Relaxed structures: In4SnO8

A uniaxial stress strained In4SnO8 along [001]. Positive strain is tensile. Indices refer to the conventional cell of the ordered crystal (C2/m). The atoms and the rest of the lattice relaxed, so that the only stress is the imposed one.

In4SnO8 (C2/m), relaxed in PBEsol:
{"group": "C2/m", "cell": {"a": 13.087, "b": 3.337, "c": 10.354, "beta": 124.58}, "sites": [["In", "4i", 0.0372, 0.5, 0.7238], ["In", "4i", 0.2416, 0, 0.6361], ["O", "4i", 0.0693, 0.5, 0.9431], ["O", "4i", 0.1148, 0, 0.7011], ["O", "4i", 0.1473, 0.5, 0.4682], ["O", "4i", 0.1476, 0, 0.2264], ["Sn", "2a", 0, 0, 0]]}

In4SnO8 (C2/m), relaxed in r2SCAN+rVV10:
{"group": "C2/m", "cell": {"a": 12.475, "b": 3.298, "c": 10.453, "beta": 124.27}, "sites": [["In", "4i", 0.0394, 0.5, 0.7394], ["In", "4i", 0.239, 0, 0.6312], ["O", "4i", 0.087, 0.5, 0.9644], ["O", "4i", 0.1237, 0, 0.7169], ["O", "4i", 0.1282, 0, 0.2341], ["O", "4i", 0.1428, 0.5, 0.4708], ["Sn", "2a", 0, 0, 0]]}

In4SnO8 (C2/m), -0.8% uniaxial strain along [001], relaxed in r2SCAN (doubtful: two programs disagree under PBEsol):
{"group": "C2/m", "cell": {"a": 13.299, "b": 3.341, "c": 10.266, "beta": 124.69}, "sites": [["In", "4i", 0.0364, 0.5, 0.7171], ["In", "4i", 0.2431, 0, 0.6385], ["O", "4i", 0.0605, 0.5, 0.9332], ["O", "4i", 0.1111, 0, 0.6931], ["O", "4i", 0.1485, 0.5, 0.4668], ["O", "4i", 0.1542, 0, 0.22], ["Sn", "2a", 0, 0, 0]]}

In4SnO8 (C2/m), -0.8% uniaxial strain along [001], relaxed in r2SCAN+rVV10:
{"group": "C2/m", "cell": {"a": 12.54, "b": 3.306, "c": 10.367, "beta": 124.0}, "sites": [["In", "4i", 0.0384, 0.5, 0.7364], ["In", "4i", 0.2401, 0, 0.6328], ["O", "4i", 0.0853, 0.5, 0.9623], ["O", "4i", 0.1226, 0, 0.7153], ["O", "4i", 0.1296, 0, 0.2339], ["O", "4i", 0.1437, 0.5, 0.4717], ["Sn", "2a", 0, 0, 0]]}

In4SnO8 (C2/m), -1.6% uniaxial strain along [001], relaxed in r2SCAN:
{"group": "C2/m", "cell": {"a": 13.313, "b": 3.347, "c": 10.184, "beta": 124.37}, "sites": [["In", "4i", 0.0353, 0.5, 0.7147], ["In", "4i", 0.2438, 0, 0.6397], ["O", "4i", 0.06, 0.5, 0.9324], ["O", "4i", 0.1108, 0, 0.6925], ["O", "4i", 0.1489, 0.5, 0.4677], ["O", "4i", 0.1542, 0, 0.2194], ["Sn", "2a", 0, 0, 0]]}

In4SnO8 (C2/m), -1.6% uniaxial strain along [001], relaxed in PBEsol:
{"group": "C2/m", "cell": {"a": 13.277, "b": 3.348, "c": 10.188, "beta": 124.15}, "sites": [["In", "4i", 0.0342, 0.5, 0.7146], ["In", "4i", 0.2436, 0, 0.6397], ["O", "4i", 0.062, 0.5, 0.9342], ["O", "4i", 0.1105, 0, 0.6931], ["O", "4i", 0.1494, 0.5, 0.4689], ["O", "4i", 0.1532, 0, 0.2211], ["Sn", "2a", 0, 0, 0]]}

In4SnO8 (C2/m), -1.6% uniaxial strain along [001], relaxed in r2SCAN+rVV10:
{"group": "C2/m", "cell": {"a": 12.615, "b": 3.315, "c": 10.282, "beta": 123.74}, "sites": [["In", "4i", 0.0373, 0.5, 0.7329], ["In", "4i", 0.2413, 0, 0.6345], ["O", "4i", 0.0831, 0.5, 0.9596], ["O", "4i", 0.1213, 0, 0.7134], ["O", "4i", 0.1315, 0, 0.2335], ["O", "4i", 0.1445, 0.5, 0.4726], ["Sn", "2a", 0, 0, 0]]}

In4SnO8 (C2/m), -2.4% uniaxial strain along [001], relaxed in r2SCAN (doubtful: two programs disagree under PBEsol):
{"group": "C2/m", "cell": {"a": 13.357, "b": 3.351, "c": 10.101, "beta": 124.06}, "sites": [["In", "4i", 0.0338, 0.5, 0.7111], ["In", "4i", 0.2446, 0, 0.6413], ["O", "4i", 0.0581, 0.5, 0.9299], ["O", "4i", 0.1096, 0, 0.6904], ["O", "4i", 0.1497, 0.5, 0.4685], ["O", "4i", 0.1551, 0, 0.2178], ["Sn", "2a", 0, 0, 0]]}

In4SnO8 (C2/m), -2.4% uniaxial strain along [001], relaxed in PBEsol (doubtful: two programs disagree under PBEsol):
{"group": "C2/m", "cell": {"a": 13.312, "b": 3.353, "c": 10.105, "beta": 123.84}, "sites": [["In", "4i", 0.0329, 0.5, 0.7114], ["In", "4i", 0.2443, 0, 0.6411], ["O", "4i", 0.0605, 0.5, 0.9322], ["O", "4i", 0.1097, 0, 0.6916], ["O", "4i", 0.15, 0.5, 0.4697], ["O", "4i", 0.1539, 0, 0.2198], ["Sn", "2a", 0, 0, 0]]}

In4SnO8 (C2/m), -2.4% uniaxial strain along [001], relaxed in r2SCAN+rVV10:
{"group": "C2/m", "cell": {"a": 12.693, "b": 3.324, "c": 10.198, "beta": 123.48}, "sites": [["In", "4i", 0.0362, 0.5, 0.7292], ["In", "4i", 0.2424, 0, 0.6361], ["O", "4i", 0.0807, 0.5, 0.9567], ["O", "4i", 0.1197, 0, 0.7111], ["O", "4i", 0.1336, 0, 0.2328], ["O", "4i", 0.1454, 0.5, 0.4733], ["Sn", "2a", 0, 0, 0]]}

In4SnO8 (C2/m), -2.4% uniaxial strain along [001], other dimensions held, relaxed in r2SCAN (doubtful: two programs disagree under PBEsol):
{"group": "C2/m", "cell": {"a": 13.113, "b": 3.337, "c": 10.101, "beta": 124.32}, "sites": [["In", "4i", 0.0373, 0.5, 0.7202], ["In", "4i", 0.2433, 0, 0.6383], ["O", "4i", 0.0688, 0.5, 0.9429], ["O", "4i", 0.1149, 0, 0.6998], ["O", "4i", 0.147, 0.5, 0.4691], ["O", "4i", 0.1475, 0, 0.2259], ["Sn", "2a", 0, 0, 0]]}

In4SnO8 (C2/m), -2.4% uniaxial strain along [001], other dimensions held, relaxed in PBEsol (doubtful: two programs disagree under PBEsol):
{"group": "C2/m", "cell": {"a": 12.987, "b": 3.337, "c": 10.105, "beta": 123.93}, "sites": [["In", "4i", 0.0361, 0.5, 0.7225], ["In", "4i", 0.2431, 0, 0.638], ["O", "4i", 0.0742, 0.5, 0.9489], ["O", "4i", 0.1168, 0, 0.7049], ["O", "4i", 0.1421, 0, 0.2303], ["O", "4i", 0.1469, 0.5, 0.4716], ["Sn", "2a", 0, 0, 0]]}

In4SnO8 (C2/m), -2.4% uniaxial strain along [001], other dimensions held, relaxed in r2SCAN+rVV10:
{"group": "C2/m", "cell": {"a": 12.374, "b": 3.298, "c": 10.201, "beta": 123.58}, "sites": [["In", "4i", 0.0385, 0.5, 0.7378], ["In", "4i", 0.2413, 0, 0.6337], ["O", "4i", 0.0905, 0.5, 0.9689], ["O", "4i", 0.1235, 0, 0.2367], ["O", "4i", 0.1259, 0, 0.7208], ["O", "4i", 0.1428, 0.5, 0.4747], ["Sn", "2a", 0, 0, 0]]}
